Mo4Fe2C (Fd-3m)

The starting structure is Materials Project mp-669355.

Method
VASP relaxed the atoms and the lattice in PBE, with PBE PAW potentials (C, Fe_pv, Mo_pv), a 520 eV cutoff, Gaussian smearing of 0.1 eV and 4×4×4 k-points along the computed cell's own vectors. The spins are collinear and spin–orbit coupling is left out, so no moment has an orbital part. An atom's moment is the part within a sphere round it, so the atoms' moments needn't add up to the cell's. In a test, such moments on V to Ni lay typically 0.2 to 0.4 μB from measured ordered moments. In a test, a search of spin orders like the one below ended with antiparallel spins for three in four known antiferromagnets, and with parallel ones for seven in eight ferromagnets.

Computing times, on virtual CPUs of a shared Intel Xeon server
Method | k-points | Work | Runs | Total CPU time
PBE (VASP) | 4×4×4 | 1 cell of 28 atoms, relaxed | 5 | 4.4 h
A total includes any relaxation, mostly from another method's geometry, and further runs for band edges, spin states, other properties or references, whose cells and meshes can differ.

The PBE formation energy is against the pure elements, each relaxed by the same method, and has no fitted corrections. In a test on known compounds, such values lay typically 0.05 eV per atom from measured enthalpies, and over 0.18 in one case of ten. It doesn't show whether the crystal is stable against other compounds.

Structure
The crystal is cubic, Fd-3m (No. 227, origin choice 1), with a = 11.325 Å. These and the sites are of the conventional cell, and the computed one has 28 atoms.

Element | Site | Position | Spin moment in PBE (μB)
C | 16d | 0.1250, 0.1250, 0.6250 | 0.00
Fe | 32e | 0.1675, 0.1675, 0.3325 | 1.67
Mo | 16c | 0.1250, 0.1250, 0.1250 | −0.26
Mo | 48f | 0, 0, 0.3120 | −0.05

Results
Net spin moment of the 28-atom cell: PBE gives 11.80 μB
Formation energy: PBE gives −0.036 eV/atom
Volume: PBE gives 12.97 Å³ per atom

In PBE the state given has parallel spins, and no gap or one of under 0.1 eV. Its spins started with sizes of 3 μB on Fe. The crystal was first relaxed from a start with parallel spins, and two other patterns of signs were then tried at that geometry. The first state is the one given. The nearest other had antiparallel spins that cancel, and lay 41 meV per atom of Fe above it. An order that wasn't tried may lie lower. The relaxation kept the symmetry of the atoms and their starting spins. Any distortions of under 0.02 Å were then averaged out.

Experiment
The measured lattice constant a is 11.26 Å (quoted by Fraker et al., 1970), while PBE gives 11.325 Å.